Relaxed structures: La2FeZnC

The amount of Ga in La2FeZnC was varied, by putting it in place of one Zn atom in cells of 30 and 20 atoms. In each cell the atoms and the lattice relaxed.

La2FeZnC (P4/mmm), relaxed in HSEsol (doubtful: the cells may be in different spin or electronic states, so their differences needn't come from the stated change):
{"group": "P4/mmm", "cell": {"a": 5.276, "c": 3.621}, "sites": [["C", "1b", 0, 0, 0.5], ["Fe", "1a", 0, 0, 0], ["La", "2e", 0, 0.5, 0.5], ["Zn", "1c", 0.5, 0.5, 0]]}

Ga substituting for Zn in La2FeZnC (P4/mmm), 16.7% Ga, spin-polarized, relaxed in r2SCAN (doubtful: the cells may be in different spin or electronic states, so their differences needn't come from the stated change):
{"group": "I4/mmm", "cell": {"a": 7.615, "c": 22.185}, "sites": [["C", "4d", 0, 0.5, 0.25], ["C", "8g", 0, 0.5, 0.0837], ["Fe", "4c", 0, 0.5, 0], ["Fe", "8g", 0, 0.5, 0.1669], ["Ga", "2a", 0, 0, 0], ["La", "8f", 0.25, 0.25, 0.25], ["La", "16m", 0.2488, 0.2488, 0.0829], ["Zn", "2b", 0, 0, 0.5], ["Zn", "4e", 0, 0, 0.1672], ["Zn", "4e", 0, 0, 0.3335]]}

Ga substituting for Zn in La2FeZnC (P4/mmm), 16.7% Ga, spin-polarized, relaxed in PBEsol (doubtful):
{"group": "I4/mmm", "cell": {"a": 7.449, "c": 21.902}, "sites": [["C", "4d", 0, 0.5, 0.25], ["C", "8g", 0, 0.5, 0.0837], ["Fe", "4c", 0, 0.5, 0], ["Fe", "8g", 0, 0.5, 0.1668], ["Ga", "2a", 0, 0, 0], ["La", "8f", 0.25, 0.25, 0.25], ["La", "16m", 0.25, 0.25, 0.0835], ["Zn", "2b", 0, 0, 0.5], ["Zn", "4e", 0, 0, 0.167], ["Zn", "4e", 0, 0, 0.333]]}

Ga substituting for Zn in La2FeZnC (P4/mmm), 16.7% Ga, spin-polarized, relaxed in HSE06 (doubtful):
{"group": "I4/mmm", "cell": {"a": 7.618, "c": 23.191}, "sites": [["C", "4d", 0, 0.5, 0.25], ["C", "8g", 0, 0.5, 0.0835], ["Fe", "4c", 0, 0.5, 0], ["Fe", "8g", 0, 0.5, 0.1666], ["Ga", "2a", 0, 0, 0], ["La", "8f", 0.25, 0.25, 0.25], ["La", "16m", 0.2482, 0.2482, 0.0823], ["Zn", "2b", 0, 0, 0.5], ["Zn", "4e", 0, 0, 0.1674], ["Zn", "4e", 0, 0, 0.3341]]}

Ga substituting for Zn in La2FeZnC (P4/mmm), 16.7% Ga, spin-polarized, relaxed in HSEsol (doubtful):
{"group": "I4/mmm", "cell": {"a": 7.547, "c": 22.892}, "sites": [["C", "4d", 0, 0.5, 0.25], ["C", "8g", 0, 0.5, 0.0835], ["Fe", "4c", 0, 0.5, 0], ["Fe", "8g", 0, 0.5, 0.1666], ["Ga", "2a", 0, 0, 0], ["La", "8f", 0.25, 0.25, 0.25], ["La", "16m", 0.2484, 0.2484, 0.0824], ["Zn", "2b", 0, 0, 0.5], ["Zn", "4e", 0, 0, 0.1672], ["Zn", "4e", 0, 0, 0.3339]]}

Ga substituting for Zn in La2FeZnC (P4/mmm), 25% Ga, spin-polarized, relaxed in r2SCAN (doubtful: the cells may be in different spin or electronic states, so their differences needn't come from the stated change):
{"group": "I4/mmm", "cell": {"a": 7.619, "c": 14.82}, "sites": [["C", "8g", 0, 0.5, 0.1252], ["Fe", "4c", 0, 0.5, 0], ["Fe", "4d", 0, 0.5, 0.25], ["Ga", "2a", 0, 0, 0], ["La", "16m", 0.2486, 0.2486, 0.1244], ["Zn", "2b", 0, 0, 0.5], ["Zn", "4e", 0, 0, 0.2519]]}

Ga substituting for Zn in La2FeZnC (P4/mmm), 25% Ga, spin-polarized, relaxed in PBEsol (doubtful):
{"group": "I4/mmm", "cell": {"a": 7.45, "c": 14.661}, "sites": [["C", "8g", 0, 0.5, 0.1253], ["Fe", "4c", 0, 0.5, 0], ["Fe", "4d", 0, 0.5, 0.25], ["Ga", "2a", 0, 0, 0], ["La", "16m", 0.2499, 0.2499, 0.125], ["Zn", "2b", 0, 0, 0.5], ["Zn", "4e", 0, 0, 0.2501]]}

Ga substituting for Zn in La2FeZnC (P4/mmm), 25% Ga, spin-polarized, relaxed in HSE06 (doubtful):
{"group": "I4/mmm", "cell": {"a": 7.621, "c": 15.449}, "sites": [["C", "8g", 0, 0.5, 0.1252], ["Fe", "4c", 0, 0.5, 0], ["Fe", "4d", 0, 0.5, 0.25], ["Ga", "2a", 0, 0, 0], ["La", "16m", 0.2481, 0.2481, 0.1234], ["Zn", "2b", 0, 0, 0.5], ["Zn", "4e", 0, 0, 0.2527]]}
